Relaxed structures: Li11Mg

One point defect at a time was put into Li11Mg: Li vacancy (site 2 of 6); Li vacancy (site 3 of 6). The perfect cell has 48 atoms. Its lattice was held, and the atoms relaxed.

Li11Mg (P-6m2), relaxed in PBEsol (VASP):
{"group": "P-6m2", "cell": {"a": 3.04, "c": 30.508}, "sites": [["Li", "1c", "1/3", "2/3", 0], ["Li", "2g", 0, 0, 0.083], ["Li", "2g", 0, 0, 0.2492], ["Li", "2g", 0, 0, 0.4159], ["Li", "2h", "1/3", "2/3", 0.1661], ["Li", "2h", "1/3", "2/3", 0.3325], ["Mg", "1d", "1/3", "2/3", 0.5]]}

A neutral Li vacancy (site 2 of 6) in Li11Mg (P-6m2), 48-atom cell, relaxed in PBEsol (VASP):
{"group": "P3", "cell": {"a": 6.079, "c": 30.508}, "sites": [["Li", "1b", "1/3", "2/3", 0.1658], ["Li", "1b", "1/3", "2/3", 0.3323], ["Li", "1b", "1/3", "2/3", 0.6666], ["Li", "1b", "1/3", "2/3", 0], ["Li", "1c", "2/3", "1/3", 0.0824], ["Li", "1c", "2/3", "1/3", 0.249], ["Li", "1c", "2/3", "1/3", 0.4157], ["Li", "1c", "2/3", "1/3", 0.5838], ["Li", "1c", "2/3", "1/3", 0.7492], ["Li", "1c", "2/3", "1/3", 0.9176], ["Li", "3d", 0.1412, 0.3335, 0.9179], ["Li", "3d", 0.1412, 0.3335, 0.7489], ["Li", "3d", 0.1658, 0.3334, 0.5837], ["Li", "3d", 0.166, 0.3334, 0.0825], ["Li", "3d", 0.1663, 0.3333, 0.249], ["Li", "3d", 0.1663, 0.833, 0.4158], ["Li", "3d", 0.3332, 0.1726, 0.6665], ["Li", "3d", 0.3332, 0.1671, 0.3323], ["Li", "3d", 0.3332, 0.1729, 0], ["Li", "3d", 0.3334, 0.1672, 0.1658], ["Li", "3d", 0.3562, 0.3332, 0.8334], ["Mg", "1b", "1/3", "2/3", 0.4997], ["Mg", "3d", 0.3333, 0.1666, 0.4997]]}

A neutral Li vacancy (site 3 of 6) in Li11Mg (P-6m2), 48-atom cell, relaxed in PBEsol (VASP):
{"group": "P3m1", "cell": {"a": 6.079, "c": 30.508}, "sites": [["Li", "1a", 0, 0, 0.0817], ["Li", "1a", 0, 0, 0.2487], ["Li", "1a", 0, 0, 0.4162], ["Li", "1a", 0, 0, 0.5845], ["Li", "1a", 0, 0, 0.752], ["Li", "1c", "2/3", "1/3", 0.003], ["Li", "1c", "2/3", "1/3", 0.1652], ["Li", "1c", "2/3", "1/3", 0.3326], ["Li", "1c", "2/3", "1/3", 0.6684], ["Li", "1c", "2/3", "1/3", 0.8308], ["Li", "3d", 0.0002, 0.5001, 0.416], ["Li", "3d", 0.0016, 0.5008, 0.751], ["Li", "3d", 0.0017, 0.5009, 0.0825], ["Li", "3d", 0.1664, 0.3327, 0.9984], ["Li", "3d", 0.1664, 0.3328, 0.8354], ["Li", "3d", 0.1664, 0.3328, 0.3323], ["Li", "3d", 0.1665, 0.333, 0.6681], ["Li", "3d", 0.1666, 0.3333, 0.1654], ["Li", "3d", 0.5002, 0.0003, 0.2491], ["Li", "3d", 0.5002, 0.0004, 0.5843], ["Li", "3d", 0.5017, 0.0035, 0.917], ["Mg", "1c", "2/3", "1/3", 0.5], ["Mg", "3d", 0.1667, 0.3334, 0.5003]]}
